Monoclinic Zr3CN2 from first principles

The starting structure is that of ZrN (Fm-3m), with 1/3 of the N replaced by C in one ordered arrangement.

How was it computed?
r2SCAN: meta-GGA DFT (our DFT code), gave the structure
PBE: plane-wave DFT (our DFT code), relaxed for itself
PET-OMAD-S: machine-learned potential, relaxed for itself

Computing times, on virtual CPUs of a shared Intel Xeon (Granite Rapids) server
Method | k-points | One run
r2SCAN (our DFT code) | 7×7×6 | 3.3 min on 1 CPU
r2SCAN (VASP) | 7×7×6 | not given
PBE (our DFT code) | 7×7×6 | 1.7 min on 1 CPU
rSCAN (VASP) | 7×7×6 | not given
PET-OMAD-S | n/a | under 1 s on 1 CPU
One run is the wall time to compute the 12-atom cell from scratch, at fixed geometry with those k-points, plus any analysis of its bands, orbitals and charges, which differs between methods.

The density of states is a broadened average over interpolated bands, and can be 20% or more from the value at the Fermi level itself. The formation energy's elemental references include diamond-cubic C.

Where are the atoms?
data_Zr3CN2
_symmetry_space_group_name_H-M 'C2/c'
_symmetry_Int_Tables_number 15
_cell_length_a 5.673
_cell_length_b 9.813
_cell_length_c 5.673
_cell_angle_alpha 90
_cell_angle_beta 109.54
_cell_angle_gamma 90
loop_
_atom_site_label
_atom_site_fract_x
_atom_site_fract_y
_atom_site_fract_z
C1 0 0.5827 0.25
N1 0 0.0833 0.75
N2 0 0.251 0.25
Zr1 0.25 0.25 0
Zr2 0.2467 0.5819 0.0028

What is known of its stability?
At 0 K, PBE finds no imaginary vibration at the zone centre.

What does the calculation predict?
Property | r2SCAN | PBE | PET-OMAD-S
Formation energy (eV/atom) | −1.703 | −1.508 | −1.679
Volume per atom (Å³) | 12.40 | 12.44 | 12.10
Bulk modulus (GPa) | n/a | n/a | 233
Density of states within 0.4 eV of E_F (states/eV per atom) | 0.26 | 0.28 | n/a
Highest phonon at Γ (cm⁻¹) | n/a | 596 | 605

It has no band gap in r2SCAN, and the states at the Fermi level are mainly Zr d.